Relaxed structures: HfNbC2

In strained HfNbC2, one Hf atom in 8 was replaced by Ti, Y or Zr. All runs used one cell of 32 atoms, in which the atoms and the lattice normal to the strained plane relaxed.

HfNbC2 (Pmmm), under +0.8% of biaxial strain in the (100) plane ({110} on the underlying cubic axes), relaxed in PBE (VASP):
{"group": "Pmmm", "cell": {"a": 3.212, "b": 3.253, "c": 4.589}, "sites": [["C", "1c", 0, 0, 0.5], ["C", "1f", 0.5, 0.5, 0], ["Hf", "1a", 0, 0, 0], ["Nb", "1h", 0.5, 0.5, 0.5]]}

Ti substituting for Hf in HfNbC2 (Pmmm), under +0.8% of biaxial strain in the (100) plane ({110} on the underlying cubic axes), 1 in 8, relaxed in PBE (VASP):
{"group": "Fmmm", "cell": {"a": 9.178, "b": 12.776, "c": 13.011}, "sites": [["C", "8d", 0.25, 0, 0.25], ["C", "8e", 0.25, 0.25, 0], ["C", "8f", 0.25, 0.25, 0.25], ["C", "8g", 0.2459, 0, 0], ["C", "16m", 0, 0.123, 0.1231], ["C", "16m", 0, 0.125, 0.3751], ["Hf", "4b", 0, 0, 0.5], ["Hf", "8c", 0, 0.25, 0.25], ["Hf", "8h", 0, 0.2491, 0], ["Hf", "8i", 0, 0, 0.2494], ["Nb", "32p", 0.2486, 0.1243, 0.1243], ["Ti", "4a", 0, 0, 0]]}

Y substituting for Hf in HfNbC2 (Pmmm), under +0.8% of biaxial strain in the (100) plane ({110} on the underlying cubic axes), 1 in 8, relaxed in PBE (VASP):
{"group": "Fmmm", "cell": {"a": 9.178, "b": 12.945, "c": 13.011}, "sites": [["C", "8d", 0.25, 0, 0.25], ["C", "8e", 0.25, 0.25, 0], ["C", "8f", 0.25, 0.25, 0.25], ["C", "8g", 0.244, 0, 0.5], ["C", "16m", 0, 0.1248, 0.3752], ["C", "16m", 0, 0.1285, 0.1286], ["Hf", "4b", 0, 0, 0.5], ["Hf", "8c", 0, 0.25, 0.25], ["Hf", "8h", 0, 0.2495, 0.5], ["Hf", "8i", 0, 0, 0.2505], ["Nb", "32p", 0.2498, 0.1254, 0.3746], ["Y", "4a", 0, 0, 0]]}

Zr substituting for Hf in HfNbC2 (Pmmm), under +0.8% of biaxial strain in the (100) plane ({110} on the underlying cubic axes), 1 in 8, relaxed in PBE (VASP):
{"group": "Fmmm", "cell": {"a": 9.178, "b": 12.865, "c": 13.011}, "sites": [["C", "8d", 0.25, 0, 0.25], ["C", "8e", 0.25, 0.25, 0], ["C", "8f", 0.25, 0.25, 0.25], ["C", "8g", 0.2486, 0, 0.5], ["C", "16m", 0, 0.125, 0.375], ["C", "16m", 0, 0.1257, 0.1258], ["Hf", "4b", 0, 0, 0.5], ["Hf", "8c", 0, 0.25, 0.25], ["Hf", "8h", 0, 0.2498, 0.5], ["Hf", "8i", 0, 0, 0.2502], ["Nb", "32p", 0.2499, 0.125, 0.125], ["Zr", "4a", 0, 0, 0]]}
